Relaxed structures: Ti4CN3

The amount of O in Ti4CN3 was varied, by putting it in place of one N atom (site 2 of 2) in cells of 32 and 16 atoms. In each cell the atoms and the lattice relaxed.

O substituting for N (site 2 of 2) in Ti4CN3 (R-3m), 8.33% O, relaxed in PBEsol (VASP):
{"group": "R-3m", "cell": {"a": 5.987, "c": 29.306}, "sites": [["C", "3b", 0, 0, 0.5], ["C", "9d", 0, 0.5, 0.5], ["N", "6c", 0, 0, 0.2501], ["N", "9e", 0, 0.5, 0], ["N", "18h", 0.0017, 0.5008, 0.7485], ["O", "3a", 0, 0, 0], ["Ti", "6c", 0, 0, 0.1247], ["Ti", "6c", 0, 0, 0.3744], ["Ti", "18h", 0.0007, 0.5004, 0.8748], ["Ti", "18h", 0.0144, 0.5072, 0.3751]]}

O substituting for N (site 2 of 2) in Ti4CN3 (R-3m), 16.7% O, relaxed in PBEsol (VASP):
16
Lattice="-2.9926 0 0 1.4963 -2.5917 0 0 1.7278 19.5863" pbc="T T T"
O 0 0 0
Ti -1.496 -0.864 1.309
N 0 -1.728 2.425
Ti 0 0 3.682
C -1.496 -0.864 4.914
Ti 0 -1.728 6.124
N 0 0 7.379
Ti -1.496 -0.864 8.594
N -1.496 0.864 9.793
Ti 0 0 10.992
N -1.496 -0.864 12.207
Ti -1.496 0.864 13.462
C 0 0 14.672
Ti -1.496 -0.864 15.904
N -1.496 0.864 17.161
Ti 0 0 18.277
